Relaxed structures: GeBiTe2

Films of GeBiTe2 with (110) faces were cut to different thicknesses. Each has the bulk's composition, and bare surfaces. Indices refer to the conventional cell of the ordered crystal (P2/m). The in-plane lattice was held at the bulk's, and all atoms relaxed.

The (110) surface of GeBiTe2 (P2/m), 6.2 Å film, relaxed in PBEsol (VASP):
8
Lattice="6.1799 0.0244 0 -0.5694 6.1826 0 0 0 16.0751" pbc="T T F"
Bi 2.714 0.61 6.107
Te 5.772 0.323 6.574
Te 2.485 3.409 6.667
Ge 5.272 3.523 6.776
Ge 5.915 0.21 9.299
Te 2.522 0.3 9.408
Te 5.415 3.41 9.502
Bi 2.293 3.099 9.968

The (110) surface of GeBiTe2 (P2/m), 9.2 Å film, relaxed in PBEsol (VASP):
12
Lattice="6.1799 0.0244 0 -0.5694 6.1826 0 0 0 19.1501" pbc="T T F"
Bi 2.313 0.054 6.48
Te 2.511 3.157 6.507
Te 5.511 0.457 6.654
Ge 5.281 3.227 6.734
Te 2.498 0.408 9.575
Ge 5.588 0.42 9.575
Bi 2.213 3.499 9.575
Te 5.303 3.511 9.575
Ge 5.325 3.795 12.416
Te 5.664 0.382 12.496
Te 1.915 3.841 12.643
Bi 2.683 0.761 12.671

The (110) surface of GeBiTe2 (P2/m), 12.3 Å film, relaxed in PBEsol (VASP):
16
Lattice="6.1799 0.0244 0 -0.5694 6.1826 0 0 0 22.2252" pbc="T T F"
Bi 2.66 0.18 6.294
Te 2.58 3.139 6.56
Ge 5.402 3.297 6.714
Te 5.303 6.121 6.779
Te 2.813 0.048 9.349
Te 5.548 3.052 9.433
Ge 5.743 0.235 9.566
Bi 2.448 3.131 9.853
Bi 1.967 0.973 12.373
Ge 4.852 3.893 12.659
Te 5.046 1.077 12.792
Te 1.602 4.056 12.876
Te 4.722 4.19 15.447
Ge 5.193 0.832 15.511
Te 1.835 0.965 15.665
Bi 1.755 3.924 15.931
